Monoclinic Pt8GeSi3 from first principles

The starting structure is that of Pt2Si (I4/mmm), with 1/4 of the Si replaced by Ge in one ordered arrangement.

The geometry is from r2SCAN (VASP, 500 eV cutoff) under symmetry constraints.

Computing times, on virtual CPUs of a shared Intel Xeon server
Method | k-points | One run
r2SCAN (VASP) | 5×5×7 | not given
r2SCAN (GPAW) | 5×5×7 | 4.9 min on 8 CPUs
rSCAN (VASP) | 5×5×7 | not given
One run is the wall time to compute the 12-atom cell from scratch, at fixed geometry with those k-points, plus any analysis of its bands, orbitals and charges, which differs between methods.

The density of states is a broadened average over interpolated bands, and can be 20% or more from the value at the Fermi level itself.

Property | r2SCAN
Formation energy (eV/atom) | −0.686
Density of states within 0.4 eV of E_F (states/eV per atom) | 0.26

The machine-learned potential SevenNet-0 relaxes the crystal into a higher symmetry, or very nearly so.

The crystal is monoclinic (C2/m). Its primitive cell in POSCAR format:
Pt8GeSi3
1.0
4.1203 -5.5902 -0.0228
4.1203 5.5902 -0.0228
-0.3091 0 4.1093
Si Ge Pt
3 1 8
Direct
0 0 0
0 0.5 0.5
0.5 0 0.5
0.5 0.5 0
0.1242 0.8758 0.5
0.8758 0.1242 0.5
0.118 0.3705 0.0042
0.882 0.6295 0.9958
0.6295 0.882 0.9958
0.3705 0.118 0.0042
0.6286 0.3714 0.5
0.3714 0.6286 0.5